Relaxed structures: WTi4C5

The amount of N in WTi4C5 was varied, by putting it in place of one C atom (site 3 of 3) in cells of 30 and 10 atoms. In each cell the atoms and the lattice relaxed.

N substituting for C (site 3 of 3) in WTi4C5 (R-3m), 6.67% N, relaxed in PBE (VASP):
30
Lattice="0 0.001 -5.3128 4.6005 -0.0005 2.6564 0 -12.5719 1.7732" pbc="T T T"
C 0 -4.986 -3.541
Ti 1.533 -11.332 -2.65
Ti 1.533 -3.734 -2.67
C 4.598 -0.008 -2.655
C 1.533 -7.54 -2.647
C 3.081 -10.057 -1.777
W 3.199 -6.286 -1.847
C 3.068 -2.52 -1.772
C 1.533 -12.564 -0.887
Ti 4.6 -8.881 -0.882
Ti 1.533 -8.739 -0.884
N 1.533 -5.074 -0.884
Ti 1.533 -1.26 -0.882
Ti 4.597 -1.237 -0.888
Ti 0.005 -11.332 0
Ti 3.062 -11.332 0
C 0.007 -7.539 -0.002
C 3.06 -7.539 -0.002
Ti 3.078 -3.74 0.006
C 3.07 -0.008 0.002
W 4.468 -6.287 0.809
C 1.533 -10.061 0.904
C 4.586 -10.057 0.879
C 1.533 -2.52 0.887
C 4.6 -2.52 0.885
W 1.533 -6.287 1.041
Ti 3.068 -8.881 1.774
C 3.067 -4.987 1.772
Ti 3.07 -1.237 1.769
Ti 4.59 -3.741 2.662

N substituting for C (site 3 of 3) in WTi4C5 (R-3m), 20% N, relaxed in PBE (VASP):
10
Lattice="-1.5291 0 2.6485 -3.0583 0 0 1.5291 -12.5507 -0.8828" pbc="T T T"
Ti 0 -11.312 0
C 0 -7.528 0
Ti 0 -3.706 0
C 0 -0.004 0
C -1.529 -10.04 0.883
W -1.529 -6.309 0.883
C -1.529 -2.531 0.883
Ti -3.058 -8.817 1.766
N -3.058 -4.996 1.766
Ti -3.058 -1.235 1.766

N substituting for C (site 3 of 3) in WTi4C5 (R-3m), 20% N, relaxed in r2SCAN (VASP):
10
Lattice="-1.5259 0 2.643 -3.0519 0 0 1.5259 -12.5272 -0.881" pbc="T T T"
Ti 0 -11.287 0
C 0 -7.506 0
Ti 0 -3.706 0
C 0 -0.006 0
C -1.526 -10.017 0.881
W -1.526 -6.299 0.881
C -1.526 -2.534 0.881
Ti -3.052 -8.791 1.762
N -3.052 -4.991 1.762
Ti -3.052 -1.235 1.762
